Relaxed structures: AuSn

Films of AuSn with (100) faces were cut to different thicknesses. Each has the bulk's composition, and bare surfaces. The in-plane lattice was held at the bulk's, and all atoms relaxed.

AuSn (Pnma), relaxed in r2SCAN:
{"group": "Pnma", "cell": {"a": 8.604, "b": 3.656, "c": 5.596}, "sites": [["Au", "4c", 0.0902, 0.25, 0.1654], ["Sn", "4c", 0.1532, 0.25, 0.6584]]}

AuSn (Pnma), relaxed in r2SCAN+rVV10:
{"group": "Pnma", "cell": {"a": 8.591, "b": 3.608, "c": 5.566}, "sites": [["Au", "4c", 0.0896, 0.25, 0.1628], ["Sn", "4c", 0.1536, 0.25, 0.6558]]}

The (100) surface of AuSn (Pnma), 4.3 Å film, relaxed in r2SCAN:
4
Lattice="3.6571 0 0 0 5.5962 0 0 0 15.6961" pbc="T T F"
Sn 0.914 4.83 6.562
Au 0.914 1.84 7.392
Au 2.743 3.757 8.305
Sn 2.743 0.766 9.134

The (100) surface of AuSn (Pnma), 4.3 Å film, relaxed in PBEsol:
4
Lattice="3.5523 0 0 0 5.5499 0 0 0 15.6961" pbc="T T F"
Sn 0.888 4.788 6.526
Au 0.888 1.829 7.342
Au 2.664 3.721 8.354
Sn 2.664 0.762 9.17

The (100) surface of AuSn (Pnma), 4.3 Å film, relaxed in r2SCAN+rVV10:
4
Lattice="3.6074 0 0 0 5.5665 0 0 0 15.6961" pbc="T T F"
Sn 0.902 4.795 6.543
Au 0.902 1.826 7.363
Au 2.706 3.741 8.333
Sn 2.706 0.772 9.153

The (100) surface of AuSn (Pnma), 8.7 Å film, relaxed in r2SCAN:
8
Lattice="3.6571 0 0 0 5.5962 0 0 0 20.0266" pbc="T T F"
Sn 0.914 4.764 6.589
Au 0.914 1.82 7.365
Au 2.743 3.767 8.517
Sn 2.743 0.841 9.26
Sn 0.914 3.639 10.767
Au 0.914 0.969 11.51
Au 2.743 4.618 12.662
Sn 2.743 1.966 13.438

The (100) surface of AuSn (Pnma), 8.7 Å film, relaxed in r2SCAN+rVV10:
8
Lattice="3.6074 0 0 0 5.5665 0 0 0 20.0266" pbc="T T F"
Sn 0.902 4.736 6.587
Au 0.902 1.819 7.338
Au 2.706 3.739 8.542
Sn 2.706 0.839 9.253
Sn 0.902 3.622 10.773
Au 0.902 0.956 11.485
Au 2.706 4.602 12.689
Sn 2.706 1.953 13.44

The (100) surface of AuSn (Pnma), 13.0 Å film, relaxed in r2SCAN:
12
Lattice="3.6571 0 0 0 5.5962 0 0 0 24.3572" pbc="T T F"
Sn 0.914 4.724 6.622
Au 0.914 1.819 7.314
Au 2.743 3.767 8.6
Sn 2.743 0.859 9.222
Sn 0.914 3.679 10.816
Au 0.914 0.927 11.46
Au 2.743 4.67 12.897
Sn 2.743 1.917 13.541
Sn 0.914 4.737 15.135
Au 0.914 1.829 15.757
Au 2.743 3.777 17.043
Sn 2.743 0.872 17.735

The (100) surface of AuSn (Pnma), 13.0 Å film, relaxed in PBEsol:
12
Lattice="3.5523 0 0 0 5.5499 0 0 0 24.3572" pbc="T T F"
Sn 0.888 4.715 6.573
Au 0.888 1.835 7.265
Au 2.664 3.708 8.563
Sn 2.664 0.822 9.212
Sn 0.888 3.624 10.8
Au 0.888 0.896 11.461
Au 2.664 4.654 12.896
Sn 2.664 1.926 13.557
Sn 0.888 4.728 15.145
Au 0.888 1.842 15.795
Au 2.664 3.715 17.092
Sn 2.664 0.835 17.784

The (100) surface of AuSn (Pnma), 13.0 Å film, relaxed in r2SCAN+rVV10:
12
Lattice="3.6074 0 0 0 5.5665 0 0 0 24.3572" pbc="T T F"
Sn 0.902 4.707 6.603
Au 0.902 1.821 7.298
Au 2.706 3.742 8.604
Sn 2.706 0.848 9.218
Sn 0.902 3.656 10.819
Au 0.902 0.916 11.453
Au 2.706 4.65 12.905
Sn 2.706 1.911 13.539
Sn 0.902 4.718 15.139
Au 0.902 1.825 15.753
Au 2.706 3.745 17.06
Sn 2.706 0.859 17.755

The (100) surface of AuSn (Pnma), 17.3 Å film, relaxed in r2SCAN:
16
Lattice="3.6571 0 0 0 5.5962 0 0 0 28.6877" pbc="T T F"
Sn 0.914 4.748 6.702
Au 0.914 1.84 7.356
Au 2.743 3.752 8.647
Sn 2.743 0.856 9.275
Sn 0.914 3.673 10.881
Au 0.914 0.908 11.491
Au 2.743 4.677 12.977
Sn 2.743 1.931 13.509
Sn 0.914 4.729 15.178
Au 0.914 1.878 15.711
Au 2.743 3.706 17.197
Sn 2.743 0.875 17.806
Sn 0.914 3.655 19.412
Au 0.914 0.954 20.041
Au 2.743 4.638 21.332
Sn 2.743 1.95 21.986

The (100) surface of AuSn (Pnma), 17.3 Å film, relaxed in PBEsol:
16
Lattice="3.5523 0 0 0 5.5499 0 0 0 28.6877" pbc="T T F"
Sn 0.888 4.716 6.62
Au 0.888 1.846 7.258
Au 2.664 3.695 8.59
Sn 2.664 0.829 9.235
Sn 0.888 3.615 10.844
Au 0.888 0.876 11.476
Au 2.664 4.671 12.952
Sn 2.664 1.953 13.512
Sn 0.888 4.728 15.176
Au 0.888 1.896 15.736
Au 2.664 3.651 17.211
Sn 2.664 0.84 17.843
Sn 0.888 3.604 19.453
Au 0.888 0.92 20.097
Au 2.664 4.621 21.43
Sn 2.664 1.941 22.068

The (100) surface of AuSn (Pnma), 17.3 Å film, relaxed in r2SCAN+rVV10:
16
Lattice="3.6074 0 0 0 5.5665 0 0 0 28.6877" pbc="T T F"
Sn 0.902 4.711 6.685
Au 0.902 1.831 7.327
Au 2.706 3.724 8.661
Sn 2.706 0.849 9.269
Sn 0.902 3.647 10.889
Au 0.902 0.895 11.485
Au 2.706 4.671 12.981
Sn 2.706 1.939 13.508
Sn 0.902 4.722 15.18
Au 0.902 1.887 15.707
Au 2.706 3.679 17.203
Sn 2.706 0.863 17.798
Sn 0.902 3.633 19.418
Au 0.902 0.941 20.027
Au 2.706 4.614 21.361
Sn 2.706 1.927 22.003
